Relaxed structures: TaSnTe4

Sheets with different numbers of (100) layers were taken from layered TaSnTe4, stacked as in the bulk. Indices refer to the conventional cell of the ordered crystal (P2/m). Each sheet stands free in vacuum, and its atoms and in-plane lattice relaxed.

A sheet of TaSnTe4 (P2/m), 1 layer, relaxed in PBE+D3(BJ) (VASP):
6
Lattice="3.7581 0 0 0 7.312 0 0 0 16.4816" pbc="T T F"
Te 0 2.148 6.479
Te 1.879 6.133 6.521
Ta 0 0 8.241
Sn 1.879 3.656 8.241
Te 1.879 1.179 9.96
Te 0 5.164 10.002

A sheet of TaSnTe4 (P2/m), 2 layers, relaxed in PBE+D3(BJ) (VASP):
12
Lattice="3.7638 0 0 0 7.3367 0 0 0 22.7513" pbc="T T F"
Te 0 2.118 6.425
Te 1.882 6.238 6.488
Sn 1.882 3.723 8.072
Ta 0 0.007 8.289
Te 1.882 1.255 9.912
Te 0 5.151 9.924
Te 0 2.556 12.827
Te 1.882 6.451 12.84
Ta 0 0.363 14.462
Sn 1.882 3.983 14.679
Te 1.882 1.468 16.263
Te 0 5.589 16.326
